KLaZr2O6 (Imm2)

This crystal was derived from NaLaZr2O6 (Imm2) by rearranging the Na and La atoms into a pattern of space group Pmma, then replacing Na by K, then relaxing it anew from a structure of space group Imm2.

Method
Structure relaxed by PBE in the program VASP. Also run on that structure: the hybrid HSE06@PBE (GPAW) and r2SCAN (VASP). Relaxed separately: the machine-learned potential SevenNet-l3i5.

Computing times, on virtual CPUs of a shared server
Method | k-points | One run
PBE (VASP) | 6×6×6 | not given
r2SCAN (VASP) | 6×6×6 | not given
HSE06@PBE (GPAW) | 3×3×3 | 3.1 min on 4 CPUs
SevenNet-l3i5 | n/a | under 1 s on 1 CPU
One run is the wall time to compute the 10-atom cell from scratch, at fixed geometry with those k-points, plus any analysis of its bands, orbitals and charges, which differs between methods.

The HSE06@PBE k-mesh misses a band edge, which was reached by a step of 0.09 eV along the PBE bands. In PBE, the conduction edge lies off the points of symmetry and was only roughly located, which at times puts the electron mass 10% or more off.

Structure
The crystal is orthorhombic (Imm2). Its primitive cell in extended XYZ format, in Å:
10
Lattice="-2.9501 4.1093 2.929 2.9501 -4.1093 2.929 2.9501 4.1093 -2.929" pbc="T T T"
O 1.367 5.787 1.582
O -1.367 2.432 1.582
O -1.367 5.787 1.582
O 1.367 2.432 1.582
O 0 0 0.328
O 2.95 0 2.283
K 0 0 2.937
Zr 2.95 2.065 2.915
Zr 2.95 -2.065 2.915
La 0 4.109 2.799

La has 5 O at 2.41 to 2.48 Å; Zr has 6 O at 2.07 to 2.16 Å.

Stability
At 0 K, SevenNet-l3i5 finds it unstable, with imaginary vibration at the zone centre (down to 83i cm⁻¹). In PBE another structure, of space group Pmma, lies 30 meV/atom lower.

Properties
Property | Method and value
Band gap (eV) | PBE gives 3.66, HSE06@PBE gives 5.66, r2SCAN gives 4.16
Formation energy (eV/atom) | PBE gives −3.209, SevenNet-l3i5 gives −3.139
Volume per atom (Å³) | PBE gives 14.20, SevenNet-l3i5 gives 14.40
Harmonic-mean electron mass (m_e) | PBE gives 1.069

In PBE the gap is nearly direct; the valence edge is mainly O p; the conduction edge is mainly Zr d.